Relaxed structures: TaMn4Ru

One point defect at a time was put into TaMn4Ru: Ru vacancy; Ta-on-Ru antisite. The perfect cell has 24 atoms. Its lattice was held, and the atoms relaxed.

A neutral Ru vacancy in TaMn4Ru (F-43m), 24-atom cell, relaxed in r2SCAN (VASP):
{"group": "P-43m", "cell": {"a": 6.633}, "sites": [["Mn", "4e", 0.3763, 0.3763, 0.3763], ["Mn", "12i", 0.1252, 0.1252, 0.3716], ["Ru", "3c", 0, 0.5, 0.5], ["Ta", "4e", 0.2473, 0.2473, 0.7527]]}

A neutral Ru vacancy in TaMn4Ru (F-43m), 24-atom cell, relaxed in PBEsol (Quantum ESPRESSO):
{"group": "P-43m", "cell": {"a": 6.6}, "sites": [["Mn", "4e", 0.3758, 0.3758, 0.3758], ["Mn", "12i", 0.1253, 0.1253, 0.3718], ["Ru", "3c", 0, 0.5, 0.5], ["Ta", "4e", 0.2476, 0.2476, 0.7524]]}

A neutral Ta-on-Ru antisite in TaMn4Ru (F-43m), 24-atom cell, relaxed in r2SCAN (VASP):
{"group": "P-43m", "cell": {"a": 6.633}, "sites": [["Mn", "4e", 0.3761, 0.3761, 0.3761], ["Mn", "12i", 0.1247, 0.1247, 0.3788], ["Ru", "3c", 0, 0.5, 0.5], ["Ta", "1a", 0, 0, 0], ["Ta", "4e", 0.2545, 0.2545, 0.7455]]}

A neutral Ta-on-Ru antisite in TaMn4Ru (F-43m), 24-atom cell, relaxed in PBEsol (Quantum ESPRESSO):
{"group": "P-43m", "cell": {"a": 6.6}, "sites": [["Mn", "4e", 0.3753, 0.3753, 0.3753], ["Mn", "12i", 0.1249, 0.1249, 0.3779], ["Ru", "3c", 0, 0.5, 0.5], ["Ta", "1a", 0, 0, 0], ["Ta", "4e", 0.2543, 0.2543, 0.7457]]}
